Crystal record: Be2SnZn2Se5 (Imm2)

Be2SnZn2Se5 was built from Cd2SnZn2Te5 (Imm2; itself made from PbCd4Te5 by substitution) by replacing Cd by Be, then replacing Te by Se.

HSE06: hybrid DFT (our DFT code), gave the structure
r2SCAN: meta-GGA DFT (our DFT code), relaxed for itself
PET-OMat-S+D3(BJ): machine-learned potential, relaxed for itself

Computing times, on virtual CPUs of a shared AMD EPYC server
Method | k-points | One run
HSE06 (our DFT code) | 6×6×6 | 91 s on 8 CPUs
HSE06 (VASP) | 4×4×4 | not given
r2SCAN (our DFT code) | 6×6×6 | 2.4 min on 1 CPU
MGGAC (VASP) | 6×6×6 | not given
mBJ (VASP) | 6×6×6 | not given
HISS (our DFT code) | 4×4×4 | 2 min on 2 CPUs
PET-OMat-S+D3(BJ) | n/a | under 1 s on 1 CPU
One run is the wall time to compute the 10-atom cell from scratch, at fixed geometry with those k-points, plus any analysis of its bands, orbitals and charges, which differs between methods. Semilocal runs correct the energies, forces and stresses of HSE06 (VASP) for a coarse k-mesh, and a single run's time leaves them out.

Band gap (eV): HSE06 gives 0.89, r2SCAN gives 0.63
Formation energy (eV/atom): HSE06 gives −0.693, r2SCAN gives −0.687, PET-OMat-S+D3(BJ) gives −0.563
Volume per atom (Å³): HSE06 gives 22.35, r2SCAN gives 22.27, PET-OMat-S+D3(BJ) gives 21.70
Harmonic-mean electron mass (m_e): r2SCAN gives 0.521
Highest TO phonon at Γ (cm⁻¹): PET-OMat-S+D3(BJ) gives 552

In HSE06 the gap is indirect; the valence edge is mainly Se p and Sn s. PBEsol in our DFT code disagrees on the band gap, giving 0.20 eV.

At 0 K, PBEsol in our DFT code finds it unstable against strain.

The crystal is orthorhombic (Imm2). Its primitive cell in POSCAR format:
Be2SnZn2Se5
1.0
-3.865 0 0
0 0 -5.2787
1.9325 -10.9544 -2.6393
Zn Be Sn Se
2 2 1 5
Direct
0.3812 0.6172 0.7625
0.6188 0.3797 0.2375
0.7881 0.1964 0.5762
0.2119 0.7726 0.4238
0 0.9645 0
0.8745 0.8979 0.749
0.2909 0.4268 0.5817
0.7091 0.0086 0.4183
0.1255 0.6469 0.251
0.5 0.3395 0